GaVS2Se2 (P-4m2)

The starting structure is that of GeS2 (P4_2/nmc), with Ge replaced by equal parts of Ga and V and half of the S replaced by Se in one ordered arrangement.

We optimised the atoms and lattice with plane-wave PBE+D3(BJ) in GPAW, keeping the symmetry.

Computing times, on virtual CPUs of a shared server
Method | k-points | One run
PBE+D3(BJ) (GPAW) | 10×10×3 | 2.3 min on 2 CPUs
One run is the wall time to compute the 6-atom cell from scratch, at fixed geometry with those k-points, plus any analysis of its bands, orbitals and charges, which differs between methods.

A machine-learned potential finds that this structure, once disturbed, distorts and gains at least 14 meV per atom. The density of states is a broadened average over interpolated bands, and can be 20% or more from the value at the Fermi level itself. The formation energy's elemental references include the S8 molecule. Bulk GaVS2Se2 was computed with parallel spins. At its relaxed geometry under PBE+D3(BJ), the lower of two antiparallel starts ends within 15 meV per magnetic atom, so the true order is left open. The k-mesh alone can make changes of about 3% in the density of states, so its trend here is hardly resolved.

The crystal is tetragonal, P-4m2 (No. 115), with a = 3.527 Å, c = 11.388 Å. Its sites are S 2g (0, 1/2, 0.3831); V 1d (0, 0, 1/2); Ga 1b (1/2, 1/2, 0); Se 2g (1/2, 0, 0.1433).

Property | PBE+D3(BJ)
Formation energy (eV/atom) | −0.480
Spin moment per atom (μB) | 0.16
Volume per atom (Å³) | 23.61
Density of states at E_F (states/eV per atom) | 0.48

It has no band gap in PBE+D3(BJ), and the states at the Fermi level are mainly V d and Se p. Local-orbital LDA in the program CP2K has no result, as it didn't converge within the allowed steps.